Relaxed structures: PdAu2

The Pd and Au atoms of PdAu2 were arranged in different patterns on the sites that they share. All patterns used one cell of 6 atoms, and the atoms and the lattice relaxed.

PdAu2 (Fmmm), relaxed in r2SCAN (VASP):
{"group": "Fmmm", "cell": {"a": 4.122, "b": 4.125, "c": 11.764}, "sites": [["Au", "8i", 0, 0, 0.3371], ["Pd", "4a", 0, 0, 0]]}

PdAu2 (Fmmm), relaxed in PBEsol (VASP):
{"group": "Fmmm", "cell": {"a": 4.042, "b": 4.044, "c": 11.83}, "sites": [["Au", "8i", 0, 0, 0.3369], ["Pd", "4a", 0, 0, 0]]}

PdAu2 (Cmcm), relaxed in r2SCAN (VASP):
{"group": "Cmcm", "cell": {"a": 4.044, "b": 12.138, "c": 4.069}, "sites": [["Au", "4c", 0, 0.0812, 0.75], ["Au", "4c", 0, 0.2499, 0.25], ["Pd", "4c", 0, 0.4173, 0.75]]}

PdAu2 (Cmcm), relaxed in PBEsol (VASP):
{"group": "Cmcm", "cell": {"a": 3.997, "b": 12.016, "c": 4.022}, "sites": [["Au", "4c", 0, 0.2502, 0.25], ["Au", "4c", 0, 0.4186, 0.75], ["Pd", "4c", 0, 0.0825, 0.75]]}

PdAu2 (Cmmm), relaxed in r2SCAN (VASP):
{"group": "Cmmm", "cell": {"a": 4.107, "b": 12.308, "c": 3.954}, "sites": [["Au", "2a", 0, 0, 0], ["Au", "2c", 0, 0.5, 0.5], ["Au", "4j", 0, 0.1694, 0.5], ["Pd", "4i", 0, 0.3332, 0]]}

PdAu2 (Cmmm), relaxed in PBEsol (VASP):
{"group": "Cmmm", "cell": {"a": 4.042, "b": 12.119, "c": 3.946}, "sites": [["Au", "2a", 0, 0, 0], ["Au", "2c", 0, 0.5, 0.5], ["Au", "4j", 0, 0.169, 0.5], ["Pd", "4i", 0, 0.3328, 0]]}
